Relaxed structures: Sr3Mg3In8

The amount of Y in Sr3Mg3In8 was varied, by putting it in place of one Sr atom (17-fold site) in cells of 42 and 28 atoms. In each cell the atoms and the lattice relaxed.

Sr3Mg3In8 (Immm), relaxed in PBEsol:
{"group": "Immm", "cell": {"a": 4.855, "b": 10.741, "c": 14.294}, "sites": [["In", "8l", 0, 0.2866, 0.1408], ["In", "8l", 0, 0.3656, 0.3439], ["Mg", "2d", 0, 0.5, 0], ["Mg", "4h", 0, 0.1842, 0.5], ["Sr", "2a", 0, 0, 0], ["Sr", "4i", 0, 0, 0.2951]]}

Sr3Mg3In8 (Immm), relaxed in HSE06:
{"group": "Immm", "cell": {"a": 4.911, "b": 10.851, "c": 14.497}, "sites": [["In", "8l", 0, 0.2857, 0.1411], ["In", "8l", 0, 0.3655, 0.3435], ["Mg", "2d", 0, 0.5, 0], ["Mg", "4h", 0, 0.1842, 0.5], ["Sr", "2a", 0, 0, 0], ["Sr", "4i", 0, 0, 0.2956]]}

Y substituting for Sr (17-fold site) in Sr3Mg3In8 (Immm), 11.1% Y, relaxed in r2SCAN:
{"group": "Imm2", "cell": {"a": 10.832, "b": 14.502, "c": 14.494}, "sites": [["In", "4c", 0.1344, 0.5, 0.8444], ["In", "4c", 0.135, 0.5, 0.1541], ["In", "4c", 0.2123, 0.5, 0.6414], ["In", "4c", 0.2134, 0.5, 0.3592], ["In", "8e", 0.1326, 0.1632, 0.1581], ["In", "8e", 0.1355, 0.1682, 0.8427], ["In", "8e", 0.2087, 0.1636, 0.3597], ["In", "8e", 0.2142, 0.1677, 0.6401], ["Mg", "2b", 0, 0.5, 0.4981], ["Mg", "4c", 0.1842, 0, 0.498], ["Mg", "4d", 0, 0.167, 0.5001], ["Mg", "8e", 0.1904, 0.3333, 0.5003], ["Sr", "2a", 0, 0, 0], ["Sr", "2a", 0, 0, 0.705], ["Sr", "4d", 0, 0.3323, 0.0001], ["Sr", "4d", 0, 0.3335, 0.7034], ["Sr", "4d", 0, 0.3342, 0.2956], ["Y", "2a", 0, 0, 0.3003]]}

Y substituting for Sr (17-fold site) in Sr3Mg3In8 (Immm), 11.1% Y, relaxed in PBEsol:
{"group": "Imm2", "cell": {"a": 10.718, "b": 14.418, "c": 14.305}, "sites": [["In", "4c", 0.1344, 0, 0.846], ["In", "4c", 0.1348, 0, 0.1528], ["In", "4c", 0.2122, 0, 0.6425], ["In", "4c", 0.2133, 0, 0.3583], ["In", "8e", 0.1325, 0.3366, 0.1573], ["In", "8e", 0.1352, 0.3318, 0.8433], ["In", "8e", 0.2083, 0.3362, 0.3593], ["In", "8e", 0.214, 0.3323, 0.6404], ["Mg", "2a", 0, 0, 0.4983], ["Mg", "4c", 0.1808, 0.5, 0.4981], ["Mg", "4d", 0, 0.3323, 0.5004], ["Mg", "8e", 0.1885, 0.1664, 0.5002], ["Sr", "2b", 0, 0.5, 0.0001], ["Sr", "2b", 0, 0.5, 0.7059], ["Sr", "4d", 0, 0.1657, 0.2946], ["Sr", "4d", 0, 0.1662, 0.7045], ["Sr", "4d", 0, 0.1679, 0.0001], ["Y", "2b", 0, 0.5, 0.2985]]}

Y substituting for Sr (17-fold site) in Sr3Mg3In8 (Immm), 11.1% Y, relaxed in HSE06:
{"group": "Imm2", "cell": {"a": 10.84, "b": 14.563, "c": 14.51}, "sites": [["In", "4c", 0.1343, 0.5, 0.8453], ["In", "4c", 0.1348, 0.5, 0.1532], ["In", "4c", 0.213, 0.5, 0.6427], ["In", "4c", 0.214, 0.5, 0.3582], ["In", "8e", 0.1325, 0.1634, 0.1575], ["In", "8e", 0.1354, 0.1683, 0.8432], ["In", "8e", 0.2092, 0.1636, 0.3591], ["In", "8e", 0.2146, 0.1677, 0.6408], ["Mg", "2b", 0, 0.5, 0.4978], ["Mg", "4c", 0.182, 0, 0.498], ["Mg", "4d", 0, 0.1673, 0.5003], ["Mg", "8e", 0.1885, 0.3334, 0.5003], ["Sr", "2a", 0, 0, 0], ["Sr", "2a", 0, 0, 0.7053], ["Sr", "4d", 0, 0.3322, 0.0002], ["Sr", "4d", 0, 0.3336, 0.7037], ["Sr", "4d", 0, 0.3343, 0.2954], ["Y", "2a", 0, 0, 0.2995]]}

Y substituting for Sr (17-fold site) in Sr3Mg3In8 (Immm), 16.7% Y, relaxed in r2SCAN:
28
Lattice="-2.4152 -5.4155 7.1921 -2.4152 5.4155 7.1921 -9.6769 0 -0.0056" pbc="T T T"
Sr -4.823 0 0.004
In -7.302 -1.437 2.241
In -7.302 1.437 2.241
In -2.369 -1.44 2.267
In -2.369 1.44 2.267
Y -9.664 0 4.305
Sr -4.841 0 4.252
In -7.305 -2.264 5.16
In -2.371 -2.263 5.167
In -7.305 2.264 5.16
In -2.371 2.263 5.167
Mg -9.679 -1.987 7.163
Mg -4.827 -2.029 7.191
Mg -12.077 0 7.162
Mg -7.269 0 7.19
Mg -9.679 1.987 7.163
Mg -4.827 2.029 7.191
In -12.082 -2.297 9.22
In -7.258 -2.339 9.214
In -12.082 2.297 9.22
In -7.258 2.339 9.214
Sr -9.662 0 10.138
Sr -4.845 0 10.122
In -12.093 -1.454 12.132
In -7.252 -1.486 12.12
In -12.093 1.454 12.132
In -7.252 1.486 12.12
Sr -4.847 0 14.376

Y substituting for Sr (17-fold site) in Sr3Mg3In8 (Immm), 16.7% Y, relaxed in PBEsol:
28
Lattice="-2.3972 -5.3857 7.0798 -2.3972 5.3857 7.0798 -9.6019 0 -0.0045" pbc="T T T"
Sr -4.783 0 0.001
In -7.246 -1.425 2.187
In -2.351 -1.428 2.211
In -7.246 1.425 2.187
In -2.351 1.428 2.211
Y -9.591 0 4.222
Sr -4.804 0 4.173
In -7.246 -2.248 5.073
In -2.355 -2.248 5.078
In -7.246 2.248 5.073
In -2.355 2.248 5.078
Mg -4.792 -1.992 7.077
Mg -9.603 -1.949 7.055
Mg -11.99 0 7.054
Mg -7.207 0 7.081
Mg -9.603 1.949 7.055
Mg -4.792 1.992 7.077
In -11.99 -2.281 9.09
In -7.202 -2.326 9.073
In -11.99 2.281 9.09
In -7.202 2.326 9.073
Sr -9.588 0 9.992
Sr -4.808 0 9.976
In -7.197 -1.471 11.948
In -7.197 1.471 11.948
In -12 -1.442 11.968
In -12 1.442 11.968
Sr -4.813 0 14.152

Y substituting for Sr (17-fold site) in Sr3Mg3In8 (Immm), 16.7% Y, relaxed in HSE06:
28
Lattice="-2.4243 -5.4108 7.2059 -2.4243 5.4108 7.2059 -9.7241 0 -0.0092" pbc="T T T"
Sr -4.845 0 0.004
In -7.335 -1.437 2.233
In -7.335 1.437 2.233
In -2.38 -1.442 2.264
In -2.38 1.442 2.264
Y -9.709 0 4.296
Sr -4.863 0 4.252
In -7.34 -2.267 5.16
In -2.381 -2.269 5.168
In -7.34 2.267 5.16
In -2.381 2.269 5.168
Mg -9.725 -1.963 7.174
Mg -4.847 -2.004 7.205
Mg -12.134 0 7.168
Mg -7.301 0 7.204
Mg -9.725 1.963 7.174
Mg -4.847 2.004 7.205
In -12.137 -2.299 9.248
In -7.289 -2.34 9.239
In -12.137 2.299 9.248
In -7.289 2.34 9.239
Sr -4.865 0 10.148
Sr -9.706 0 10.162
In -7.284 -1.486 12.148
In -7.284 1.486 12.148
In -12.147 -1.453 12.16
In -12.147 1.453 12.16
Sr -4.867 0 14.406
